Relaxed structures: AlSb

Films of AlSb with (110) faces were cut to different thicknesses. Each has the bulk's composition, and bare surfaces. The in-plane lattice was held at the bulk's, and all atoms relaxed.

The (110) surface of AlSb (F-43m), 6.5 Å film, relaxed in PBEsol (Quantum ESPRESSO):
6
Lattice="6.1555 0 0 0 4.3526 0 0 0 17.3621" pbc="T T F"
Sb 4.654 0 6.241
Al 3.354 2.176 7.024
Al 5.794 0 8.681
Sb 1.274 2.176 8.681
Al 3.354 2.176 10.338
Sb 4.654 0 11.121

The (110) surface of AlSb (F-43m), 10.9 Å film, relaxed in PBEsol (Quantum ESPRESSO):
10
Lattice="6.1555 0 0 0 4.3526 0 0 0 21.7242" pbc="T T F"
Sb 4.701 0 6.256
Al 3.451 2.176 7.086
Al 5.979 0 8.607
Sb 1.374 2.176 8.7
Sb 4.514 0 10.862
Al 2.949 2.176 10.862
Sb 1.374 2.176 13.024
Al 5.979 0 13.118
Al 3.451 2.176 14.638
Sb 4.701 0 15.469
